Relaxed structures: SiSn

The crystal structure of SiSn was changed from Pmma to wurtzite, NiAs type or CsCl type. The composition was held, and the atoms and the lattice relaxed within each structure's symmetry.

SiSn (P63mc), relaxed in LDA (VASP):
{"group": "P6_3mc", "cell": {"a": 4.196, "c": 6.92}, "sites": [["Si", "2b", "1/3", "2/3", 0.3745], ["Sn", "2b", "1/3", "2/3", 0.0004]]}

SiSn (P63/mmc), relaxed in LDA (VASP):
{"group": "P6_3/mmc", "cell": {"a": 3.768, "c": 7.019}, "sites": [["Si", "2c", "1/3", "2/3", 0.25], ["Sn", "2a", 0, 0, 0]]}

SiSn (Pm-3m), unstable to distortion according to a learned potential, relaxed in LDA (VASP):
{"group": "Pm-3m", "cell": {"a": 3.437}, "sites": [["Si", "1b", 0.5, 0.5, 0.5], ["Sn", "1a", 0, 0, 0]]}
